Relaxed structures: Ba2LiOsO6

The amount of S in Ba2LiOsO6 was varied, by putting it in place of one O atom in cells of 40 and 10 atoms. In each cell the atoms and the lattice relaxed.

Ba2LiOsO6 (Fm-3m), relaxed in LDA (GPAW):
{"group": "Fm-3m", "cell": {"a": 7.948}, "sites": [["Ba", "8c", 0.25, 0.25, 0.25], ["Li", "4b", 0, 0, 0.5], ["O", "24e", 0, 0, 0.2342], ["Os", "4a", 0, 0, 0]]}

Ba2LiOsO6 (Fm-3m), relaxed in SCAN (GPAW):
{"group": "Fm-3m", "cell": {"a": 8.108}, "sites": [["Ba", "8c", 0.25, 0.25, 0.25], ["Li", "4b", 0, 0, 0.5], ["O", "24e", 0, 0, 0.2317], ["Os", "4a", 0, 0, 0]]}

Ba2LiOsO6 (Fm-3m), relaxed in r2SCAN-L (VASP):
{"group": "Fm-3m", "cell": {"a": 8.097}, "sites": [["Ba", "8c", 0.25, 0.25, 0.25], ["Li", "4b", 0, 0, 0.5], ["O", "24e", 0, 0, 0.2356], ["Os", "4a", 0, 0, 0]]}

Ba2LiOsO6 (Fm-3m), relaxed in AM05 (SIESTA):
{"group": "Fm-3m", "cell": {"a": 8.076}, "sites": [["Ba", "8c", 0.25, 0.25, 0.25], ["Li", "4b", 0, 0, 0.5], ["O", "24e", 0, 0, 0.2341], ["Os", "4a", 0, 0, 0]]}

S substituting for O in Ba2LiOsO6 (Fm-3m), 4.17% S, relaxed in r2SCAN (VASP):
{"group": "P4mm", "cell": {"a": 8.123, "c": 8.302}, "sites": [["Ba", "4d", 0.2392, 0.2392, 0.2473], ["Ba", "4d", 0.2504, 0.2504, 0.7493], ["Li", "1a", 0, 0, 0.507], ["Li", "1b", 0.5, 0.5, 0.539], ["Li", "2c", 0, 0.5, 0.9872], ["O", "1a", 0, 0, 0.2253], ["O", "1a", 0, 0, 0.7638], ["O", "1b", 0.5, 0.5, 0.7603], ["O", "2c", 0, 0.5, 0.2728], ["O", "2c", 0, 0.5, 0.7327], ["O", "4e", 0, 0.2337, 0.9963], ["O", "4e", 0, 0.2654, 0.4984], ["O", "4f", 0.2304, 0.5, 0.5108], ["O", "4f", 0.2658, 0.5, 0.9895], ["Os", "1a", 0, 0, 0.9922], ["Os", "1b", 0.5, 0.5, 0.9918], ["Os", "2c", 0, 0.5, 0.5021], ["S", "1b", 0.5, 0.5, 0.2646]]}

S substituting for O in Ba2LiOsO6 (Fm-3m), 4.17% S, relaxed in PBEsol (Quantum ESPRESSO):
{"group": "P4mm", "cell": {"a": 8.081, "c": 8.247}, "sites": [["Ba", "4d", 0.2397, 0.2397, 0.2476], ["Ba", "4d", 0.2503, 0.2503, 0.7492], ["Li", "1a", 0, 0, 0.51], ["Li", "1b", 0.5, 0.5, 0.5383], ["Li", "2c", 0, 0.5, 0.9887], ["O", "1a", 0, 0, 0.2256], ["O", "1a", 0, 0, 0.7641], ["O", "1b", 0.5, 0.5, 0.76], ["O", "2c", 0, 0.5, 0.272], ["O", "2c", 0, 0.5, 0.7324], ["O", "4e", 0, 0.2339, 0.9966], ["O", "4e", 0, 0.2653, 0.4985], ["O", "4f", 0.2312, 0.5, 0.5096], ["O", "4f", 0.2656, 0.5, 0.9892], ["Os", "1a", 0, 0, 0.9931], ["Os", "1b", 0.5, 0.5, 0.9912], ["Os", "2c", 0, 0.5, 0.5018], ["S", "1b", 0.5, 0.5, 0.2649]]}

S substituting for O in Ba2LiOsO6 (Fm-3m), 4.17% S, relaxed in AM05 (SIESTA):
{"group": "P4mm", "cell": {"a": 8.117, "c": 8.268}, "sites": [["Ba", "4d", 0.24, 0.24, 0.2484], ["Ba", "4d", 0.2501, 0.2501, 0.7491], ["Li", "1a", 0, 0, 0.5073], ["Li", "1b", 0.5, 0.5, 0.5363], ["Li", "2c", 0, 0.5, 0.9916], ["O", "1a", 0, 0, 0.2266], ["O", "1a", 0, 0, 0.7657], ["O", "1b", 0.5, 0.5, 0.7593], ["O", "2c", 0, 0.5, 0.272], ["O", "2c", 0, 0.5, 0.7317], ["O", "4e", 0, 0.2331, 0.9976], ["O", "4e", 0, 0.2661, 0.4986], ["O", "4f", 0.2306, 0.5, 0.5088], ["O", "4f", 0.2664, 0.5, 0.9884], ["Os", "1a", 0, 0, 0.9943], ["Os", "1b", 0.5, 0.5, 0.9897], ["Os", "2c", 0, 0.5, 0.5017], ["S", "1b", 0.5, 0.5, 0.263]]}

S substituting for O in Ba2LiOsO6 (Fm-3m), 16.7% S, relaxed in r2SCAN (VASP):
10
Lattice="0 4.2571 4.2126 4.2126 0 4.2126 4.2126 4.2571 0" pbc="T T T"
O 4.213 4.209 1.888
Ba 2.106 2.046 2.106
S 4.213 2.227 4.213
O 1.888 4.209 4.213
O 6.537 4.209 4.213
Li 4.213 4.556 4.213
O 4.213 6.46 4.213
Os 4.213 8.399 4.213
Ba 6.319 6.303 6.319
O 4.213 4.209 6.537

S substituting for O in Ba2LiOsO6 (Fm-3m), 16.7% S, relaxed in PBEsol (Quantum ESPRESSO):
10
Lattice="0 4.2286 4.178 4.178 0 4.178 4.178 4.2286 0" pbc="T T T"
O 4.178 4.184 1.882
Ba 2.089 2.023 2.089
S 4.178 2.218 4.178
O 1.882 4.184 4.178
O 6.474 4.184 4.178
Li 4.178 4.524 4.178
O 4.178 6.423 4.178
Os 4.178 8.342 4.178
Ba 6.267 6.251 6.267
O 4.178 4.184 6.474

S substituting for O in Ba2LiOsO6 (Fm-3m), 16.7% S, relaxed in LDA (GPAW):
10
Lattice="0 4.1767 4.1291 4.1291 0 4.1291 4.1291 4.1767 0" pbc="T T T"
O 4.129 4.135 1.856
Ba 2.065 1.982 2.065
S 4.129 2.205 4.129
O 1.856 4.135 4.129
O 6.402 4.135 4.129
Li 4.129 4.47 4.129
O 4.129 6.351 4.129
Os 4.129 8.238 4.129
Ba 6.194 6.159 6.194
O 4.129 4.135 6.402

S substituting for O in Ba2LiOsO6 (Fm-3m), 16.7% S, relaxed in SCAN (GPAW):
10
Lattice="0 4.2727 4.229 4.229 0 4.229 4.229 4.2727 0" pbc="T T T"
O 4.229 4.232 1.859
Ba 2.115 2.042 2.115
S 4.229 2.249 4.229
O 1.859 4.232 4.229
O 6.599 4.232 4.229
Li 4.229 4.565 4.229
O 4.229 6.494 4.229
Os 4.229 8.406 4.229
Ba 6.344 6.315 6.343
O 4.229 4.232 6.599

S substituting for O in Ba2LiOsO6 (Fm-3m), 16.7% S, relaxed in r2SCAN-L (VASP):
10
Lattice="0 4.2573 4.209 4.209 0 4.209 4.209 4.2573 0" pbc="T T T"
O 4.209 4.216 1.898
Ba 2.105 2.041 2.105
S 4.209 2.234 4.209
O 1.898 4.216 4.209
O 6.52 4.216 4.209
Li 4.209 4.551 4.209
O 4.209 6.45 4.209
Os 4.209 8.394 4.209
Ba 6.314 6.298 6.314
O 4.209 4.216 6.52

S substituting for O in Ba2LiOsO6 (Fm-3m), 16.7% S, relaxed in AM05 (SIESTA):
10
Lattice="0 4.2561 4.195 4.195 0 4.195 4.195 4.2561 0" pbc="T T T"
O 4.195 4.208 1.884
Ba 2.098 2.052 2.098
S 4.195 2.219 4.195
O 1.884 4.208 4.195
O 6.506 4.208 4.195
Li 4.195 4.546 4.195
O 4.195 6.47 4.195
Os 4.195 8.391 4.195
Ba 6.293 6.308 6.293
O 4.195 4.208 6.506
